TaCoNiAl5 (Pmm2)

TaCoNiAl5 was modelled from TaNbNiAl5 (Pmm2; itself made from TaAl3 by substitution) by replacing Nb by Co.

The geometry is from r2SCAN (our DFT code, 500 eV cutoff) under symmetry constraints. Values from the hybrid HSE06 (our DFT code), PBEsol (our DFT code) and the machine-learned potential MACE-MPA-0 follow a separate relaxation.

Computing times, on virtual CPUs of a shared AMD EPYC server
Method | k-points | One run
r2SCAN (our DFT code) | 10×10×5 | 77 s on 1 CPU
PBEsol (our DFT code) | 10×10×5 | 56 s on 1 CPU
SCAN (VASP) | 10×10×5 | not given
HSE06 (our DFT code) | 8×8×4 | 73 s on 4 CPUs
MACE-MPA-0 | n/a | under 1 s on 1 CPU
One run is the wall time to compute the 8-atom cell from scratch, at fixed geometry with those k-points, plus any analysis of its bands, orbitals and charges, which differs between methods.

The properties listed below are for a state with no moment on Co or Ni. HSE06 tends to make a metal's bands too wide and its moments too large, so a GGA is often nearer to measurement. The density of states is a broadened average over interpolated bands, and can be 20% or more from the value at the Fermi level itself.

The crystal is orthorhombic (Pmm2). Its primitive cell in POSCAR format:
TaCoNiAl5
1.0
3.5991 0 0
0 3.7953 0
0 0 8.0833
Al Ni Co Ta
5 1 1 1
Direct
0 0 0.4737
0.5 0 0.2355
0.5 0.5 0.0207
0 0.5 0.7698
0.5 0 0.7679
0 0.5 0.2391
0 0 0.9875
0.5 0.5 0.5057

Property | r2SCAN | HSE06 | PBEsol | MACE-MPA-0
Formation energy (eV/atom) | −0.330 | −0.299 | −0.342 | −0.337
Volume per atom (Å³) | 13.80 | 13.83 | 13.76 | 13.94
Bulk modulus (GPa) | 151 | 147 | 148 | 147
Density of states at E_F (states/eV per atom) | 0.44 | 0.31 | 0.47 | n/a
Shear modulus (GPa) | 87 | 78 | 83 | 70
Debye temperature from elasticity (K) | 504 | 478 | 492 | 455
Highest phonon at Γ (cm⁻¹) | n/a | 426 | 418 | 383

It has no band gap in r2SCAN, and the states at the Fermi level are mainly Ta d, Co d and Al p. It has none in HSE06 either.

At 0 K, PBEsol finds no imaginary vibration at the zone centre.